GeSi8C (Cm)

The starting structure is that of Si (Fd-3m), with 1/10 of the Si replaced by C and 1/10 of the Si replaced by Ge in one ordered arrangement.

r2SCAN: meta-GGA DFT (our DFT code), gave the structure
PBEsol: plane-wave DFT (our DFT code), relaxed for itself
MACE-MPA-0: machine-learned potential, relaxed for itself

Computing times, on virtual CPUs of a shared AMD EPYC server
Method | k-points | One run
r2SCAN (our DFT code) | 7×6×7 | 2.2 min on 1 CPU
r2SCAN (GPAW) | 7×6×7 | not given
PBEsol (our DFT code) | 7×6×7 | 78 s on 1 CPU
r2SCAN+rVV10 (our DFT code) | 7×6×7 | 81 s on 1 CPU
MS0 (VASP) | 7×6×7 | not given
HSE06 (our DFT code) | 3×3×3 | 70 s on 1 CPU
HISS+SOC (our DFT code) | 3×3×3 | 2.5 min on 4 CPUs
MACE-MPA-0 | n/a | under 1 s on 1 CPU
One run is the wall time to compute the 10-atom cell from scratch, at fixed geometry with those k-points, plus any analysis of its bands, orbitals and charges, which differs between methods. Semilocal runs correct the energies, forces and stresses of HSE06 (our DFT code) and HISS+SOC (our DFT code) for a coarse k-mesh, and a single run's time leaves them out.

The formation energy's elemental references include diamond-cubic C. The hardness isn't simulated, but is estimated as 0.151 times the shear modulus, by Teter's empirical rule. In tests on known covalent crystals, that was typically within 20% of the measured hardness, and at times 50% off. It leaves out the hardening of real samples by alloying, dopants and other defects.

The crystal is monoclinic (Cm). Its primitive cell in POSCAR format:
GeSi8C
1.0
0 3.698 0
-1.4259 0 5.0352
8.2572 -1.849 5.0517
C Si Ge
1 8 1
Direct
0.0994 0.1618 0.1988
0.2931 0.9542 0.5862
0.1834 0.2898 0.3668
0.908 0.34 0.8161
0.8019 0.6824 0.6039
0.507 0.7463 0.0141
0.3996 0.0841 0.7991
0.0168 0.4651 0.0335
0.5984 0.9661 0.1969
0.6923 0.5602 0.3847

Method | Formation energy (eV/atom) | Bulk modulus (GPa) | Vickers hardness estimate (GPa) | Shear modulus (GPa)
r2SCAN | 0.116 | n/a | n/a | n/a
PBEsol | 0.112 | 101 | 10.1 | 67
MACE-MPA-0 | 0.154 | 73 | 6.2 | 41

At 0 K, PBEsol finds no imaginary vibration at the zone centre. In r2SCAN it is unstable against its elements.